Relaxed structures: In5Sb4Bi

The amount of Se in In5Sb4Bi was varied, by putting it in place of one Sb atom (site 2 of 2) in cells of 20 and 10 atoms. In each cell the atoms and the lattice relaxed.

Se substituting for Sb (site 2 of 2) in In5Sb4Bi (Imm2), 12.5% Se, relaxed in PBEsol (VASP):
20
Lattice="4.644 -0.0017 -6.5452 4.6295 0.0016 6.535 -2.3146 -11.6114 -3.2704" pbc="T T T"
In 4.659 -4.636 -6.498
Sb 2.334 -9.284 -4.922
Sb 2.331 -4.68 -4.871
In 2.321 -7 -3.267
In 6.959 -6.915 -3.258
In 6.958 -2.455 -3.26
In 2.319 -2.367 -3.266
Bi 4.648 -11.592 -1.639
Sb 0.022 -6.916 -1.628
Sb 4.624 -6.897 -1.635
Sb 4.624 -2.38 -1.636
In 4.65 -0.015 -0.076
In -0.016 -9.265 -0.028
In 4.649 -9.208 0.001
In 4.62 -4.637 0.06
Sb 2.309 -9.2 1.597
Se 2.314 -4.683 1.645
Bi 2.308 -0.065 1.613
In 2.296 -11.565 3.164
Sb 4.649 -2.352 4.908

Se substituting for Sb (site 2 of 2) in In5Sb4Bi (Imm2), 25% Se, relaxed in PBEsol (VASP):
10
Lattice="-4.7116 0 0 0 0.0052 -6.4469 2.3558 -11.5415 -3.2142" pbc="T T T"
Sb 0 -6.822 -8.041
In 0 -9.199 -6.49
In 0 -4.596 -6.263
Sb -2.356 -9.144 -4.907
Bi -2.356 -0.066 -4.894
Se -2.356 -4.66 -4.798
In -2.356 -11.493 -3.33
In -2.356 -6.89 -3.186
In -2.356 -2.432 -3.189
Sb 0 -2.38 -1.596
